Relaxed structures: MoReSe4

Hydrostatic pressure was applied to MoReSe4. The atoms and the lattice relaxed at each pressure.

MoReSe4 (P-6m2), unstable to distortion according to a learned potential, relaxed in r2SCAN+D3(BJ) (VASP):
{"group": "P-6m2", "cell": {"a": 3.337, "c": 12.754}, "sites": [["Mo", "1b", 0, 0, 0.5], ["Re", "1e", "2/3", "1/3", 0], ["Se", "2g", 0, 0, 0.1253], ["Se", "2i", "2/3", "1/3", 0.3708]]}

MoReSe4 (P-6m2), at 1.5 GPa, relaxed in r2SCAN+D3(BJ) (VASP):
{"group": "P-6m2", "cell": {"a": 3.308, "c": 12.537}, "sites": [["Mo", "1b", 0, 0, 0.5], ["Re", "1e", "2/3", "1/3", 0], ["Se", "2g", 0, 0, 0.1289], ["Se", "2i", "2/3", "1/3", 0.3681]]}

MoReSe4 (P-6m2), at 3 GPa, relaxed in r2SCAN+D3(BJ) (VASP):
{"group": "P-6m2", "cell": {"a": 3.282, "c": 12.403}, "sites": [["Mo", "1b", 0, 0, 0.5], ["Re", "1e", "2/3", "1/3", 0], ["Se", "2g", 0, 0, 0.1315], ["Se", "2i", "2/3", "1/3", 0.3663]]}

MoReSe4 (P-6m2), at 4.5 GPa, relaxed in r2SCAN+D3(BJ) (VASP):
{"group": "P-6m2", "cell": {"a": 3.255, "c": 12.316}, "sites": [["Mo", "1b", 0, 0, 0.5], ["Re", "1e", "2/3", "1/3", 0], ["Se", "2g", 0, 0, 0.1338], ["Se", "2i", "2/3", "1/3", 0.3648]]}

MoReSe4 (P-6m2), at 6 GPa, relaxed in r2SCAN+D3(BJ) (VASP):
{"group": "P-6m2", "cell": {"a": 3.234, "c": 12.239}, "sites": [["Mo", "1b", 0, 0, 0.5], ["Re", "1e", "2/3", "1/3", 0], ["Se", "2g", 0, 0, 0.1356], ["Se", "2i", "2/3", "1/3", 0.3637]]}
